Computed properties of Hg4Mg2SeTe5 (Cm)

Hg4Mg2SeTe5 was built from Hg4Zn2SeTe5 (Cm; itself made from HgTe by substitution) by replacing Zn by Mg.

The geometry is from r2SCAN (VASP, 450 eV cutoff) under symmetry constraints. Single-point runs followed with the hybrid HSE06 (VASP). Values from PBEsol (VASP) follow a separate relaxation.

Computing times, on virtual CPUs of a shared Intel Xeon server
Method | k-points | One run
r2SCAN (VASP) | 6×6×6 | not given
r2SCAN (GPAW) | 6×6×6 | 54 min on 8 CPUs
PBEsol (VASP) | 6×6×6 | not given
HSE06 (VASP) | 3×3×3 | not given
One run is the wall time to compute the 12-atom cell from scratch, at fixed geometry with those k-points, plus any analysis of its bands, orbitals and charges, which differs between methods.

Spin-orbit coupling is left out of the properties listed below, though the crystal holds Hg and Te.

{"space_group": "Cm (No. 8)", "abc_angstrom": [15.118, 4.584, 12.881], "angles": [90, 114.97, 90], "sites": [["Mg", "2a", 0.0011, 0, 0.4841], ["Mg", "2a", 0.6699, 0, 0.8286], ["Se", "2a", 0.4971, 0, 0.3827], ["Te", "2a", 0.838, 0, 0.5369], ["Te", "2a", 0.1626, 0, 0.7009], ["Te", "2a", 0.5048, 0, 0.8745], ["Te", "2a", 0.832, 0, 0.0444], ["Te", "2a", 0.1638, 0, 0.215], ["Hg", "2a", 0.0006, 0, 0.0005], ["Hg", "2a", 0.3361, 0, 0.1771], ["Hg", "2a", 0.6579, 0, 0.3405], ["Hg", "2a", 0.3362, 0, 0.6648]]}

Property | Method and value
Band gap (eV) | r2SCAN gives 0.36, HSE06 gives 0.73, PBEsol gives 0.02
Formation energy (eV/atom) | r2SCAN gives −0.502, PBEsol gives −0.391
Volume per atom (Å³) | r2SCAN gives 33.72, PBEsol gives 33.04
Harmonic-mean electron mass (m_e) | r2SCAN gives 0.042

In r2SCAN the gap is direct; the valence edge is mainly Te p; the conduction edge is mainly Hg s and Te s. In GPAW, r2SCAN gives a band gap of 0.47 eV.

At 0 K, the machine-learned potential PET-MAD-S 1.6 finds no imaginary vibration in a supercell of 48 atoms.